Relaxed structures: Sb2S3

In Sb2S3, every Sb atom was replaced by P, As or Lu. Each began in the structure of Sb2S3, and the atoms and the lattice relaxed within its symmetry.

Sb2S3 (Pnma), relaxed in rVV10 (our DFT code):
{"group": "Pnma", "cell": {"a": 11.518, "b": 3.925, "c": 11.274}, "sites": [["S", "4c", 0.0503, 0.25, 0.6256], ["S", "4c", 0.1243, 0.75, 0.0592], ["S", "4c", 0.2091, 0.25, 0.308], ["Sb", "4c", 0.0269, 0.25, 0.173], ["Sb", "4c", 0.15, 0.75, 0.4638]]}

Sb2S3 (Pnma), relaxed in SCAN+rVV10 (VASP):
{"group": "Pnma", "cell": {"a": 11.494, "b": 3.845, "c": 11.081}, "sites": [["S", "4c", 0.0485, 0.25, 0.6256], ["S", "4c", 0.1236, 0.75, 0.058], ["S", "4c", 0.2061, 0.25, 0.3077], ["Sb", "4c", 0.0268, 0.25, 0.1726], ["Sb", "4c", 0.1487, 0.75, 0.4651]]}

Sb2S3 (Pnma), relaxed in optB88-vdW (CP2K):
{"group": "Pnma", "cell": {"a": 11.567, "b": 3.93, "c": 11.277}, "sites": [["S", "4c", 0.0502, 0.25, 0.6256], ["S", "4c", 0.1242, 0.75, 0.0587], ["S", "4c", 0.2083, 0.25, 0.3069], ["Sb", "4c", 0.0248, 0.25, 0.1722], ["Sb", "4c", 0.1499, 0.75, 0.4632]]}

P2S3 (Pnma), unstable to distortion according to a learned potential, relaxed in rVV10 (our DFT code):
{"group": "Pnma", "cell": {"a": 11.039, "b": 3.416, "c": 11.218}, "sites": [["P", "4c", 0.0594, 0.25, 0.1743], ["P", "4c", 0.1233, 0.75, 0.4553], ["S", "4c", 0.0584, 0.25, 0.6114], ["S", "4c", 0.1339, 0.75, 0.0656], ["S", "4c", 0.1974, 0.25, 0.3123]]}

P2S3 (Pnma), unstable to distortion according to a learned potential, relaxed in SCAN+rVV10 (VASP):
{"group": "Pnma", "cell": {"a": 10.941, "b": 3.329, "c": 11.288}, "sites": [["P", "4c", 0.0601, 0.25, 0.176], ["P", "4c", 0.1223, 0.75, 0.4563], ["S", "4c", 0.0582, 0.25, 0.606], ["S", "4c", 0.1356, 0.75, 0.0707], ["S", "4c", 0.1924, 0.25, 0.3143]]}

P2S3 (Pnma), unstable to distortion according to a learned potential, relaxed in HSE06+D3(BJ) (our DFT code):
{"group": "Pnma", "cell": {"a": 10.522, "b": 3.295, "c": 10.933}, "sites": [["P", "4c", 0.0562, 0.25, 0.176], ["P", "4c", 0.1282, 0.75, 0.4585], ["S", "4c", 0.059, 0.25, 0.6085], ["S", "4c", 0.1338, 0.75, 0.0671], ["S", "4c", 0.1981, 0.25, 0.3142]]}

P2S3 (Pnma), unstable to distortion according to a learned potential, relaxed in optB88-vdW (CP2K):
{"group": "Pnma", "cell": {"a": 10.962, "b": 3.403, "c": 11.159}, "sites": [["P", "4c", 0.0584, 0.25, 0.1745], ["P", "4c", 0.1241, 0.75, 0.4559], ["S", "4c", 0.059, 0.25, 0.6114], ["S", "4c", 0.1338, 0.75, 0.0651], ["S", "4c", 0.1981, 0.25, 0.3122]]}

As2S3 (Pnma), relaxed in HSE06+D3(BJ) (our DFT code):
{"group": "Pnma", "cell": {"a": 10.806, "b": 3.502, "c": 10.758}, "sites": [["As", "4c", 0.0453, 0.25, 0.1744], ["As", "4c", 0.1367, 0.75, 0.46], ["S", "4c", 0.0534, 0.25, 0.6214], ["S", "4c", 0.13, 0.75, 0.0602], ["S", "4c", 0.2065, 0.25, 0.3114]]}

As2S3 (Pnma), relaxed in optB88-vdW (CP2K):
{"group": "Pnma", "cell": {"a": 11.394, "b": 3.616, "c": 10.822}, "sites": [["As", "4c", 0.0451, 0.25, 0.1702], ["As", "4c", 0.1325, 0.75, 0.4581], ["S", "4c", 0.0522, 0.25, 0.6269], ["S", "4c", 0.1298, 0.75, 0.0542], ["S", "4c", 0.2046, 0.25, 0.3095]]}

Lu2S3 (Pnma), relaxed in rVV10 (our DFT code):
{"group": "Pnma", "cell": {"a": 10.489, "b": 3.797, "c": 10.442}, "sites": [["Lu", "4c", 0.0113, 0.75, 0.8127], ["Lu", "4c", 0.1919, 0.75, 0.4963], ["S", "4c", 0.0461, 0.25, 0.6269], ["S", "4c", 0.118, 0.75, 0.0559], ["S", "4c", 0.226, 0.25, 0.3072]]}

Lu2S3 (Pnma), relaxed in HSE06+D3(BJ) (our DFT code):
{"group": "Pnma", "cell": {"a": 10.311, "b": 3.731, "c": 10.159}, "sites": [["Lu", "4c", 0.0117, 0.75, 0.8123], ["Lu", "4c", 0.1934, 0.75, 0.4973], ["S", "4c", 0.0455, 0.25, 0.6258], ["S", "4c", 0.1186, 0.75, 0.0553], ["S", "4c", 0.2267, 0.25, 0.3037]]}

Lu2S3 (Pnma), held on the lattice of Sb2S3, relaxed in rVV10 (our DFT code):
{"group": "Pnma", "cell": {"a": 11.518, "b": 3.925, "c": 11.273}, "sites": [["Lu", "4c", 0.0188, 0.25, 0.1873], ["Lu", "4c", 0.1696, 0.75, 0.4846], ["S", "4c", 0.0499, 0.25, 0.6326], ["S", "4c", 0.118, 0.75, 0.0582], ["S", "4c", 0.2108, 0.25, 0.3264]]}

Lu2S3 (Pnma), held on the lattice of Sb2S3, relaxed in HSE06+D3(BJ) (our DFT code):
{"group": "Pnma", "cell": {"a": 11.027, "b": 3.796, "c": 10.971}, "sites": [["Lu", "4c", 0.0006, 0.75, 0.8128], ["Lu", "4c", 0.1845, 0.75, 0.489], ["S", "4c", 0.0476, 0.25, 0.6306], ["S", "4c", 0.1182, 0.75, 0.0536], ["S", "4c", 0.2198, 0.25, 0.3177]]}
